Relaxed structures from a DFT study of interstitial Ta in Te (P3121)

They can include metastable forms and reference structures, such as a clean host or a free molecule. Learned potentials proposed many of the starting structures, and made any amorphous part.

A periodic cell (TaTe117, charge +3), relaxed in r2SCAN+rVV10:
118
Lattice="11.1806 11.6192 5.9455 -11.1806 11.6192 -5.9455 -6.7084 11.6192 11.8911" pbc="T T T"
Te -9.808 11.655 -3.972
Te -5.112 8.651 -1.956
Te -5.135 16.436 -1.965
Te -9.717 16.52 -1.799
Te -7.501 12.647 -1.7
Te -5.108 6.615 0.034
Te -0.595 6.708 -0.023
Te -2.845 10.512 0.02
Te -0.64 14.376 -0.002
Te -11.712 18.242 -0.034
Te -7.304 18.296 0.025
Te -2.851 18.343 -0.003
Te -0.447 22.282 -0.028
Te -7.368 10.487 0.13
Te -9.627 14.439 0.138
Te -5.098 14.406 0.052
Te 3.334 3.885 1.936
Te -1.13 3.878 2.016
Te -3.321 7.702 1.993
Te 1.208 7.698 1.954
Te -1.032 11.542 1.985
Te -5.551 11.567 2.046
Te 3.415 11.57 2.004
Te 1.144 15.433 1.971
Te -12.284 15.459 2.023
Te -3.287 15.474 1.973
Te 3.386 19.121 2.048
Te -14.448 19.295 1.983
Te -9.912 19.287 1.978
Te -5.495 19.357 1.983
Te -1.046 19.369 1.963
Te -3.27 23.236 1.961
Te -7.767 15.468 2.055
Te -0.575 8.736 3.915
Te -2.821 12.606 3.949
Te -0.64 16.521 3.936
Te -5.085 16.568 3.91
Te -11.734 20.292 3.95
Te -2.82 20.472 3.897
Te -9.511 24.149 3.949
Te -5.067 24.26 3.924
Te -0.562 24.342 3.93
Te -2.894 4.903 3.994
Te -5.095 8.734 3.978
Te 3.868 8.741 3.976
Te -7.34 12.607 4.01
Te 1.617 12.618 3.97
Te 6.08 12.648 3.973
Te 3.806 16.446 3.996
Te -9.569 16.486 4.019
Te 1.639 20.3 3.973
Te -7.314 20.373 3.954
Te -2.777 10.539 5.917
Te 6.118 10.562 5.941
Te -0.627 14.444 5.897
Te 8.326 14.437 5.948
Te -5.093 14.502 5.878
Te -7.343 18.312 5.935
Te -2.874 18.376 5.901
Te -5.079 22.199 5.922
Te -0.572 22.268 5.892
Te -7.32 26.033 5.927
Te 1.608 10.524 5.964
Te -9.594 14.39 5.981
Te 3.846 14.383 5.983
Te -11.793 18.255 5.953
Te 1.575 18.261 5.955
Te -9.582 22.151 5.979
Te -2.855 26.038 5.952
Te -13.92 22.062 6.128
Ta -14.057 24.762 6.164
Te -3.309 15.741 7.748
Te -0.908 11.524 7.814
Te 3.459 11.533 7.937
Te -5.574 11.572 7.853
Te -7.797 15.482 7.913
Te 1.132 15.516 7.875
Te 5.621 15.475 7.931
Te -10.026 19.317 7.938
Te 3.379 19.299 7.946
Te -1.061 19.393 7.911
Te -5.569 19.456 7.897
Te -7.781 23.201 7.936
Te -3.3 23.23 7.918
Te -5.568 27.055 7.912
Te 1.159 23.231 7.962
Te -10 27.077 8.016
Te -12.403 23.394 8.122
Te -2.983 12.876 9.485
Te -5.058 16.852 9.638
Te -0.668 16.732 9.716
Te -7.257 12.694 9.869
Te -9.564 16.5 9.905
Te 3.842 16.501 9.918
Te -7.368 20.429 9.929
Te 1.596 20.373 9.911
Te -2.842 20.475 9.922
Te -5.087 24.257 9.906
Te -0.651 24.274 9.933
Te -7.421 28.059 9.879
Te -2.897 28.117 9.946
Te -4.989 32.014 9.945
Te -9.517 24.225 9.959
Te -0.484 14.474 11.698
Te -5.171 14.665 11.741
Te 1.611 18.313 11.91
Te 6.109 18.281 11.907
Te -2.805 18.381 11.871
Te 3.802 22.108 11.881
Te -5.067 22.185 11.892
Te -0.625 22.189 11.908
Te -2.874 26.037 11.92
Te -5.099 29.894 11.888
Te 3.394 19.332 13.882
Te -1.041 19.353 13.883
Te 1.152 23.222 13.893
Te -1.09 27.064 13.904
Te 1.642 20.416 15.87

A periodic cell (TaTe117, charge +1), relaxed in r2SCAN+rVV10:
118
Lattice="11.1806 11.6192 5.9455 -11.1806 11.6192 -5.9455 -6.7084 11.6192 11.8911" pbc="T T T"
Te -9.989 11.625 -3.967
Te -5.049 8.822 -1.99
Te -7.335 12.662 -1.978
Te -9.57 16.497 -1.956
Te -5.105 16.51 -1.993
Te -0.541 22.196 -0.051
Te -5.066 6.728 -0.035
Te -0.585 6.681 0.008
Te -2.884 10.516 -0.017
Te -7.338 10.587 -0.019
Te -9.611 14.44 0.041
Te -5.112 14.451 -0.013
Te -11.756 18.251 0.015
Te -7.304 18.314 0.009
Te -2.802 18.275 0.01
Te -0.652 14.132 0.181
Te -14.626 19.235 1.84
Te -3.27 7.746 1.929
Te -1.036 3.851 1.964
Te 3.392 3.859 1.995
Te 1.208 7.683 2.003
Te -1.082 11.472 2.019
Te 3.424 11.549 2.013
Te -5.564 11.656 1.954
Te -12.339 15.519 1.974
Te -7.803 15.503 1.993
Te -3.309 15.451 1.98
Te -10.006 19.296 2.014
Te -5.54 19.386 1.974
Te 3.456 19.407 2.015
Te -3.269 23.226 1.98
Te 1.127 15.17 2.101
Te -1.117 19.368 2.056
Te -5.09 8.852 3.842
Te -2.836 4.898 3.918
Te -7.355 12.739 3.931
Te -5.067 16.584 3.931
Te -5.057 24.266 3.948
Te -0.575 8.718 3.992
Te 3.888 8.753 3.964
Te -2.86 12.629 3.957
Te 1.605 12.556 4.004
Te 6.128 12.612 3.966
Te -0.631 16.408 3.999
Te -9.572 16.532 3.988
Te 3.842 16.529 3.955
Te -11.8 20.34 3.978
Te -7.305 20.412 3.968
Te -2.894 20.443 4.007
Te 1.649 20.383 3.963
Te -0.605 24.252 3.973
Te -7.433 26.059 5.812
Te 6.142 10.546 5.938
Te -2.849 10.609 5.942
Te -7.265 10.702 5.9
Te 3.846 14.444 5.911
Te -5.089 14.516 5.916
Te 8.343 14.456 5.935
Te -7.29 18.349 5.948
Te -2.851 18.337 5.943
Te 1.619 18.311 5.935
Te -2.892 26.114 5.934
Te 1.66 10.496 6.021
Te -0.634 14.372 5.985
Te -9.55 14.459 5.955
Te -11.728 18.359 6.021
Te -14.037 22.166 5.977
Te -9.523 22.196 5.974
Te -5.084 22.234 5.97
Te -0.624 22.195 5.956
Te -5.534 11.866 7.84
Te 3.455 11.604 7.927
Te -7.766 15.515 7.93
Te -3.284 15.502 7.924
Te 1.153 15.463 7.922
Te 5.64 15.476 7.865
Te 3.405 19.347 7.907
Te -5.487 19.376 7.929
Te -1.05 19.358 7.928
Te -7.75 23.246 7.949
Te 1.154 23.215 7.949
Te -12.247 23.255 7.948
Te -10.097 27.07 7.876
Te -1.076 11.572 7.954
Te -9.915 19.415 7.967
Te -3.287 23.232 7.959
Te -5.594 27.013 7.987
Ta -5.231 29.462 9.615
Te -5.047 32.19 9.739
Te 3.798 16.505 9.807
Te -2.852 12.629 9.931
Te -7.315 12.706 9.884
Te 1.677 12.657 9.934
Te -9.551 16.53 9.908
Te -5.061 16.526 9.907
Te -0.621 16.514 9.902
Te -7.264 20.384 9.927
Te -2.817 20.372 9.92
Te -9.554 24.247 9.932
Te -0.62 24.25 9.931
Te 1.668 20.335 9.952
Te -5.068 24.181 9.983
Te -7.468 27.889 9.985
Te -2.806 28.24 10.127
Te 5.989 18.345 11.642
Te -0.682 14.422 11.851
Te -5.082 14.457 11.887
Te -2.817 18.309 11.902
Te 1.704 18.274 11.906
Te -5.068 22.09 11.939
Te -0.59 22.182 11.909
Te -2.907 25.927 12.02
Te -5.348 29.647 12.218
Te -1.027 19.346 13.872
Te 3.644 19.349 13.878
Te 1.203 23.217 13.876
Te -1.102 27.058 13.894
Te 1.77 20.296 15.863

A periodic cell (TaTe117, charge -1), relaxed in r2SCAN+rVV10:
118
Lattice="11.1806 11.6192 5.9455 -11.1806 11.6192 -5.9455 -6.7084 11.6192 11.8911" pbc="T T T"
Te -9.831 11.613 -4.046
Te -9.414 16.388 -2.096
Te -5.034 8.757 -1.931
Te -4.802 16.563 -1.882
Te -7.401 12.681 -1.774
Te -0.612 22.143 -0.065
Te -0.595 6.779 -0.024
Te -2.83 10.638 0.01
Te -9.544 14.473 0.024
Te -0.525 14.487 0.035
Te -11.75 18.307 -0.01
Te -7.329 18.276 -0.007
Te -2.795 18.283 0.022
Te -5.051 6.715 0.054
Te -7.318 10.542 0.096
Te -4.973 14.498 0.068
Te -1.029 3.897 1.976
Te 1.214 7.741 1.975
Te -3.256 7.765 2.023
Te -5.525 11.616 2.038
Te -1.033 11.644 1.99
Te 3.45 11.6 2
Te -12.195 15.493 1.995
Te -7.753 15.497 2.016
Te -3.203 15.535 2.049
Te 1.242 15.486 2.041
Te -14.421 19.349 1.996
Te -9.987 19.362 1.978
Te -5.551 19.373 1.959
Te -0.998 19.41 2.002
Te -3.262 23.312 1.957
Te 3.473 19.121 2.107
Te -5.065 16.605 3.941
Te -7.319 20.455 3.933
Te -2.815 20.505 3.885
Te -5.042 24.335 3.938
Te -0.525 24.355 3.901
Te -2.799 4.927 3.979
Te 3.871 8.734 3.981
Te -5.063 8.755 3.999
Te -0.557 8.762 3.977
Te -7.339 12.587 3.995
Te -2.812 12.649 3.988
Te 1.68 12.62 3.999
Te 6.104 12.641 3.964
Te -9.536 16.529 3.996
Te -0.57 16.523 4.006
Te 3.886 16.503 4.011
Te 1.743 20.282 4.019
Te -11.776 20.423 3.965
Te 6.122 10.594 5.946
Te 8.31 14.474 5.949
Te -5.084 14.581 5.921
Te -7.302 18.413 5.929
Te -2.868 18.438 5.895
Te -5.07 22.253 5.915
Te -0.569 22.276 5.869
Te -2.794 26.084 5.935
Te -2.808 10.601 5.976
Te 1.649 10.558 5.992
Te -9.566 14.448 5.961
Te -0.62 14.425 5.963
Te 3.898 14.42 5.996
Te -11.76 18.341 5.955
Te 1.617 18.251 5.995
Te -9.569 22.219 5.966
Te -7.268 26.091 5.993
Te -14.089 22.019 6.073
Ta -14.487 24.754 6.179
Te -5.715 11.51 7.817
Te -3.332 15.848 7.823
Te -7.782 15.521 7.918
Te 5.67 15.535 7.944
Te -9.992 19.389 7.948
Te -1.079 19.408 7.919
Te -5.536 19.558 7.885
Te 1.169 23.231 7.927
Te -7.776 23.274 7.932
Te -3.272 23.261 7.907
Te -14.099 27.033 7.93
Te 3.424 11.603 7.951
Te -1.081 11.659 7.968
Te 1.14 15.467 7.95
Te 3.391 19.301 7.994
Te -12.448 23.351 7.988
Te -5.409 27.121 7.954
Te -9.75 27.138 8.12
Te -3.312 12.937 9.503
Te -5.122 16.831 9.741
Te -7.507 12.47 9.807
Te 1.606 12.644 9.932
Te -9.547 16.527 9.911
Te -0.684 16.481 9.891
Te 3.878 16.518 9.95
Te 1.533 20.235 9.936
Te -2.858 20.396 9.916
Te -7.335 20.504 9.92
Te -0.617 24.244 9.906
Te -5.037 24.275 9.912
Te -9.508 24.367 9.92
Te -2.787 28.138 9.94
Te -5.018 31.965 9.941
Te -7.123 28.2 9.97
Te -5.501 14.531 11.555
Te -0.744 14.295 11.79
Te 3.712 22.036 11.797
Te -2.856 18.29 11.886
Te 6.128 18.315 11.917
Te -5.065 22.219 11.902
Te -0.672 22.16 11.859
Te -2.812 26.073 11.921
Te -5.045 29.842 11.918
Te 1.586 18.159 11.961
Te -1.059 19.33 13.878
Te 3.399 19.32 13.874
Te 1.151 23.176 13.853
Te -1.033 27.105 13.904
Te 1.626 20.338 15.872

A periodic cell (TaTe117, net moment 1 μB), relaxed in r2SCAN+rVV10:
118
Lattice="11.1806 11.6192 5.9455 -11.1806 11.6192 -5.9455 -6.7084 11.6192 11.8911" pbc="T T T"
Te -9.837 11.629 -4.041
Te -7.384 15.41 -3.913
Te -9.426 16.371 -2.089
Te -5.045 8.734 -1.927
Te -7.409 12.689 -1.762
Te -4.801 16.577 -1.83
Te -0.593 22.136 -0.054
Te -0.589 6.744 -0.014
Te -2.827 10.589 0.029
Te -9.546 14.456 0.034
Te -11.754 18.283 -0.002
Te -7.328 18.274 0.005
Te -2.785 18.283 0.043
Te -5.061 6.689 0.057
Te -7.33 10.533 0.095
Te -0.542 14.444 0.052
Te -4.979 14.483 0.095
Te -1.04 3.868 1.982
Te -3.261 7.737 2.027
Te 1.214 7.719 1.982
Te -5.534 11.597 2.04
Te -1.028 11.615 2.007
Te 3.446 11.584 2.015
Te -12.212 15.476 2.009
Te -7.757 15.483 2.028
Te 1.231 15.471 2.039
Te -14.42 19.327 2.002
Te -9.99 19.336 1.986
Te -5.549 19.36 1.981
Te -0.991 19.408 2.025
Te -3.26 23.274 1.975
Te -3.205 15.521 2.065
Te 3.461 19.132 2.112
Te -2.821 20.485 3.911
Te -5.04 24.305 3.946
Te -0.53 24.342 3.916
Te -2.801 4.897 3.986
Te -5.062 8.74 4
Te -0.563 8.732 3.979
Te 3.867 8.733 3.989
Te -7.344 12.583 3.997
Te -2.815 12.639 3.99
Te 1.668 12.611 4.008
Te 6.105 12.618 3.978
Te -9.546 16.504 4.009
Te -0.575 16.523 4
Te 3.873 16.487 4.015
Te -5.068 16.587 3.959
Te 1.728 20.291 4.022
Te -11.767 20.377 3.981
Te -7.323 20.434 3.951
Te -5.083 14.551 5.927
Te -7.309 18.387 5.942
Te -2.866 18.41 5.914
Te -5.072 22.234 5.931
Te -0.569 22.264 5.881
Te -2.813 10.59 5.974
Te 1.63 10.552 6.006
Te 6.119 10.571 5.96
Te -9.57 14.425 5.975
Te -0.615 14.427 5.958
Te 3.894 14.407 5.994
Te 8.313 14.444 5.954
Te -11.762 18.315 5.975
Te 1.611 18.251 5.994
Te -9.56 22.211 5.984
Te -7.267 26.074 5.984
Te -2.804 26.055 5.95
Te -14.036 22.056 6.098
Ta -14.394 24.775 6.187
Te -5.721 11.473 7.805
Te -3.308 15.796 7.826
Te -7.787 15.497 7.928
Te 1.158 15.461 7.94
Te 5.667 15.512 7.948
Te -1.077 19.391 7.935
Te -5.539 19.521 7.903
Te -3.266 23.238 7.918
Te 1.169 23.219 7.94
Te -5.426 27.092 7.938
Te 3.426 11.587 7.958
Te -1.089 11.665 7.961
Te 3.391 19.295 7.987
Te -9.987 19.362 7.961
Te -7.766 23.253 7.954
Te -12.413 23.36 8.028
Te -9.742 27.164 8.182
Te -3.297 12.882 9.496
Te -5.081 16.81 9.739
Te -7.491 12.454 9.803
Te 1.624 12.627 9.938
Te -9.55 16.5 9.923
Te -0.669 16.496 9.876
Te 3.879 16.508 9.947
Te 1.532 20.257 9.922
Te -2.857 20.383 9.935
Te -7.336 20.47 9.935
Te -0.621 24.236 9.919
Te -5.036 24.254 9.921
Te -2.809 28.119 9.948
Te -5.01 31.954 9.946
Te -9.504 24.313 9.96
Te -7.171 28.157 9.967
Te -5.451 14.498 11.53
Te -0.667 14.354 11.804
Te 3.698 22.028 11.795
Te 1.592 18.206 11.942
Te -2.839 18.281 11.909
Te 6.134 18.3 11.921
Te -5.065 22.2 11.916
Te -0.674 22.15 11.871
Te -2.826 26.053 11.93
Te -5.047 29.855 11.929
Te -1.055 19.334 13.898
Te 3.401 19.319 13.881
Te 1.148 23.163 13.867
Te -1.045 27.084 13.913
Te 1.638 20.342 15.888

A periodic cell (TaTe117, charge +2, net moment 1 μB), relaxed in r2SCAN+rVV10:
118
Lattice="11.1806 11.6192 5.9455 -11.1806 11.6192 -5.9455 -6.7084 11.6192 11.8911" pbc="T T T"
Te -9.813 11.65 -3.971
Te -5.103 8.666 -1.95
Te -5.142 16.454 -1.957
Te -9.693 16.52 -1.821
Te -7.463 12.625 -1.721
Te -5.1 6.628 0.039
Te -0.601 6.721 -0.019
Te -2.844 10.539 0.026
Te -0.635 14.402 -0.002
Te -11.728 18.269 -0.022
Te -7.305 18.308 0.025
Te -2.847 18.353 0
Te -0.466 22.275 -0.022
Te -7.354 10.485 0.131
Te -9.624 14.442 0.119
Te -5.095 14.419 0.052
Te 3.344 3.925 1.927
Te -1.14 3.889 2.026
Te -3.315 7.72 1.998
Te 1.194 7.716 1.965
Te -1.04 11.563 1.996
Te 3.425 11.578 1.998
Te 1.144 15.443 1.98
Te -12.285 15.478 2.02
Te -7.777 15.48 2.044
Te -3.286 15.485 1.977
Te -14.458 19.315 1.995
Te -9.942 19.323 1.98
Te -5.503 19.372 1.98
Te -1.049 19.372 1.973
Te -3.257 23.267 1.962
Te -5.547 11.578 2.051
Te 3.39 19.101 2.06
Te -0.584 8.755 3.932
Te -5.085 16.578 3.916
Te -7.316 20.406 3.949
Te -2.825 20.483 3.903
Te -5.062 24.287 3.93
Te -0.561 24.338 3.942
Te -2.902 4.921 4.002
Te -5.096 8.743 3.984
Te 3.862 8.76 3.981
Te -7.341 12.619 4.01
Te -2.824 12.622 3.969
Te 1.636 12.612 3.977
Te 6.09 12.656 3.967
Te -9.569 16.517 4.011
Te -0.634 16.505 3.959
Te 3.81 16.451 3.999
Te -11.768 20.341 3.957
Te 1.648 20.28 3.99
Te -2.8 10.556 5.947
Te 6.139 10.578 5.941
Te -0.629 14.429 5.93
Te -5.087 14.525 5.893
Te 8.319 14.453 5.949
Te -7.334 18.349 5.933
Te -2.879 18.395 5.902
Te -5.075 22.225 5.924
Te -0.579 22.261 5.897
Te -7.323 26.042 5.938
Te 1.629 10.525 5.961
Te -9.587 14.425 5.973
Te 3.851 14.383 5.986
Te 1.576 18.244 5.972
Te -11.793 18.283 5.953
Te -9.579 22.183 5.964
Te -2.864 26.055 5.96
Te -13.955 22.028 6.134
Ta -14.098 24.744 6.204
Te -3.312 15.769 7.768
Te 3.467 11.534 7.911
Te -5.595 11.575 7.852
Te -0.987 11.558 7.887
Te -7.791 15.499 7.914
Te 1.127 15.504 7.908
Te 5.622 15.482 7.937
Te -10.022 19.339 7.934
Te -1.072 19.405 7.909
Te -5.559 19.479 7.894
Te -7.783 23.22 7.935
Te -3.296 23.255 7.919
Te -5.571 27.073 7.925
Te 3.38 19.297 7.954
Te 1.158 23.231 7.957
Te -10.049 27.072 7.989
Te -12.382 23.343 8.103
Te -3.072 12.896 9.529
Te -5.079 16.838 9.677
Te -0.673 16.697 9.776
Te 1.679 12.566 9.876
Te -7.272 12.693 9.882
Te -9.562 16.518 9.906
Te 3.842 16.507 9.926
Te -7.358 20.442 9.922
Te 1.592 20.362 9.913
Te -2.842 20.487 9.906
Te -5.088 24.268 9.909
Te -0.641 24.283 9.926
Te -7.413 28.085 9.888
Te -2.894 28.13 9.946
Te -9.524 24.245 9.955
Te -5.006 32.015 9.96
Te -0.505 14.419 11.696
Te -5.188 14.691 11.765
Te 1.606 18.305 11.913
Te 6.103 18.293 11.917
Te -2.818 18.399 11.867
Te 3.795 22.114 11.874
Te -5.071 22.196 11.894
Te -0.612 22.197 11.899
Te -2.871 26.048 11.92
Te -5.102 29.885 11.903
Te 3.39 19.334 13.882
Te -1.051 19.364 13.888
Te 1.163 23.234 13.88
Te -1.086 27.07 13.902
Te 1.637 20.424 15.871

A periodic cell (TaTe54, charge +1), relaxed in r2SCAN+rVV10:
55
Lattice="-13.4167 0 0 -6.7084 -11.6192 0 -6.7084 3.8731 11.8911" pbc="T T T"
Te -9.548 -8.837 0.021
Te -7.365 -4.922 0.024
Te -14.01 -1.191 0.001
Te -5.032 -0.966 0.037
Te -9.32 -1.349 0.273
Te -12.304 -7.721 1.936
Te -16.689 -7.552 1.947
Te -5.59 -3.808 1.947
Te -7.752 -7.749 2.008
Te -14.59 -3.887 1.959
Te -12.086 0.032 2.037
Te -3.206 0.07 2.022
Te -10.117 -4.271 2.056
Te -7.57 0.297 2.072
Ta -9.82 -1.634 2.971
Te -16.183 -10.228 3.837
Te -18.486 -6.617 3.937
Te -11.981 -3.169 3.893
Te -7.32 -2.71 3.927
Te -9.526 -6.837 4.014
Te -13.993 -6.742 3.966
Te -16.263 -2.793 3.961
Te -13.902 0.997 4.03
Te -4.908 1.147 4.007
Te -9.744 -0.873 5.684
Te -18.475 -8.709 5.945
Te -22.94 -8.986 6
Te -13.978 -8.854 6.007
Te -20.865 -5.056 6.027
Te -16.297 -4.928 5.974
Te -18.527 -1.064 6.012
Te -13.95 -1.105 5.969
Te -11.791 -5.172 6.096
Te -16.632 -7.637 7.947
Te -19.021 -3.825 7.886
Te -9.993 -3.798 7.89
Te -12.099 -7.74 8.03
Te -21.175 -7.63 7.974
Te -14.473 -3.874 7.954
Te -16.68 -0.055 7.974
Te -12.172 0.097 7.961
Te -7.622 0.09 8.01
Te -20.84 -2.746 9.802
Te -22.954 -6.685 9.89
Te -18.392 -6.618 9.892
Te -16.244 -2.834 9.885
Te -11.789 -2.843 9.85
Te -13.933 1.072 9.889
Te -9.429 1.142 9.875
Te -13.929 -6.771 9.958
Te -18.406 0.999 9.971
Te -20.859 -4.919 11.801
Te -18.729 -1.243 11.77
Te -11.767 -4.908 11.87
Te -9.696 -1.02 11.865

A periodic cell (TaTe54, charge +1), relaxed in r2SCAN+rVV10:
55
Lattice="-13.4167 0 0 -6.7084 -11.6192 0 -6.7084 3.8731 11.8911" pbc="T T T"
Te -9.546 -8.839 0.032
Te -16.281 -4.978 0.002
Te -11.748 -4.897 0.041
Te -7.268 -4.888 0.005
Te -5.062 -1.104 0.033
Te -16.792 -7.773 1.927
Te -7.788 0.045 1.948
Te -12.259 0.156 1.948
Te -7.704 -7.702 1.954
Te -5.489 -3.854 2.019
Te -14.469 -3.845 1.984
Te -9.894 -3.598 1.962
Te -3.269 -0.057 2.006
Te -11.985 -7.608 2.144
Te -11.706 -2.55 3.764
Te -18.464 -6.683 3.938
Te -14.194 -6.584 3.877
Te -9.203 -6.201 3.913
Te -9.494 1.088 3.928
Te -14.037 1.163 3.945
Te -16.217 -2.842 3.966
Te -7.213 -2.783 3.979
Te -5.08 0.759 4.016
Ta -11.619 -7.081 4.829
Te -9.927 -9.096 5.861
Te -13.837 -8.689 5.914
Te -11.749 -4.645 5.946
Te -13.999 -0.993 5.945
Te -18.53 -8.805 5.983
Te -16.235 -4.995 5.962
Te -9.48 -1.025 5.957
Te -20.691 -5.021 6.074
Te -18.521 -1.39 6.099
Te -21.348 -7.754 7.788
Te -7.716 0.033 7.95
Te -12.199 0.083 7.925
Te -16.743 -7.723 7.973
Te -12.11 -7.549 8.023
Te -14.454 -3.828 7.983
Te -16.716 -0.196 8.009
Te -18.88 -3.98 8.066
Te -9.744 -3.736 8.124
Te -23.039 -6.695 9.785
Te -18.525 -6.677 9.934
Te -14.105 -6.489 9.941
Te -16.209 -2.781 9.926
Te -11.688 -2.73 9.885
Te -18.46 0.997 9.884
Te -13.956 1.125 9.861
Te -9.494 1.075 9.871
Te -20.75 -2.942 9.998
Te -20.878 -5.154 11.813
Te -11.902 -4.951 11.886
Te -16.333 2.772 11.875
Te -7.357 2.923 11.874

A periodic cell (TaTe54, charge +1), relaxed in r2SCAN+rVV10 with forces of up to 0.14 eV/Å left:
55
Lattice="-13.4167 0 0 -6.7084 -11.6192 0 -6.7084 3.8731 11.8911" pbc="T T T"
Te -9.58 -8.848 0.032
Te -5.175 -8.774 0.038
Te -11.711 -4.995 0.033
Te -14.026 -1.089 0.017
Te -5.117 -1.123 0.039
Te -13.974 -8.784 0.059
Te -9.626 -1.056 0.061
Te -9.71 -3.964 1.803
Te -12.195 0.285 1.856
Te -16.721 -7.674 1.995
Te -12.185 -7.74 2.046
Te -7.778 -7.712 1.979
Te -14.513 -3.925 1.96
Te -5.421 -3.925 1.986
Te -3.307 -0.006 2.009
Te -7.742 0.057 1.965
Te -11.802 -2.543 3.407
Te -16.248 -10.338 3.806
Te -13.989 1.192 3.838
Te -7.169 -2.897 3.926
Te -13.938 -6.68 4.003
Te -9.511 -6.694 3.973
Te -18.475 -6.647 3.973
Te -16.229 -2.887 3.956
Te -5.051 1.019 3.966
Te -9.212 -1.014 5.674
Te -18.498 -8.803 5.946
Te -14.035 -1.051 5.867
Te -14.016 -8.859 6.013
Te -22.949 -8.82 5.985
Te -16.261 -4.991 5.998
Te -20.723 -4.928 6.008
Ta -11.578 -2.353 5.974
Te -18.433 -1.081 6.012
Te -11.807 -5.053 6.15
Te -12.099 -0.23 7.742
Te -12.239 -7.941 8.031
Te -21.173 -7.791 7.999
Te -16.723 -7.759 7.952
Te -18.896 -3.867 7.983
Te -14.502 -3.927 8.013
Te -16.685 0.004 8.034
Te -7.714 0.02 7.99
Te -10.066 -3.738 8.052
Te -13.999 -6.753 9.913
Te -22.943 -6.739 9.948
Te -18.473 -6.718 9.914
Te -20.634 -2.788 9.942
Te -16.293 -2.837 9.933
Te -18.512 1.031 9.93
Te -9.517 1.061 9.88
Te -11.907 -2.663 9.967
Te -14.075 1.116 10.104
Te -9.571 -1.105 11.863
Te -14.073 -1.033 11.877

A periodic cell (TaTe54, charge -1), relaxed in r2SCAN+rVV10 with forces of up to 0.11 eV/Å left:
55
Lattice="-13.4167 0 0 -6.7084 -11.6192 0 -6.7084 3.8731 11.8911" pbc="T T T"
Te -14.213 -9.013 0.021
Te -9.528 -8.82 0.046
Te -2.929 -4.88 0.028
Te -0.627 -1.061 0.012
Te -5.166 -1.073 0.086
Ta -7.968 -2.39 1.438
Te -16.743 -7.686 1.985
Te -12.303 -7.712 1.964
Te -7.717 -7.642 1.96
Te -14.441 -3.849 2.002
Te -12.162 0.004 1.979
Te -10.024 -4.038 2.141
Te -3.134 0.105 2.123
Te -7.478 0.325 2.22
Te -5.51 -3.623 2.385
Te -9.486 -6.674 3.938
Te -13.951 1.052 3.904
Te -9.614 1.131 3.946
Te -18.488 -6.681 3.964
Te -14.033 -6.701 3.951
Te -16.094 -2.796 4.042
Te -11.857 -2.799 4.029
Te -4.765 1.239 4.072
Te -7.301 -2.519 4.213
Te -22.955 -8.922 5.928
Te -18.537 -8.896 5.903
Te -14.011 -1.173 5.926
Te -9.622 -0.989 5.946
Te -14.051 -8.791 5.959
Te -16.277 -4.992 6.013
Te -11.831 -4.904 5.95
Te -20.884 -5.078 6.064
Te -18.499 -1.083 6.072
Te -12.108 0.035 7.809
Te -21.137 -7.53 7.901
Te -9.907 -3.727 7.943
Te -16.707 -7.695 7.989
Te -12.178 -7.691 7.955
Te -19.022 -3.826 7.954
Te -14.425 -3.844 7.983
Te -16.714 -0.025 7.998
Te -7.665 0.095 7.997
Te -13.99 1.302 9.501
Te -11.732 -2.707 9.823
Te -13.938 -6.658 9.884
Te -22.919 -6.603 9.861
Te -20.88 -2.831 9.878
Te -16.252 -2.845 9.904
Te -18.695 0.821 9.873
Te -9.523 1.095 9.896
Te -18.441 -6.696 9.959
Te -13.972 -0.56 11.685
Te -16.509 2.526 11.71
Te -18.794 -1.402 11.793
Te -11.798 -4.899 11.869
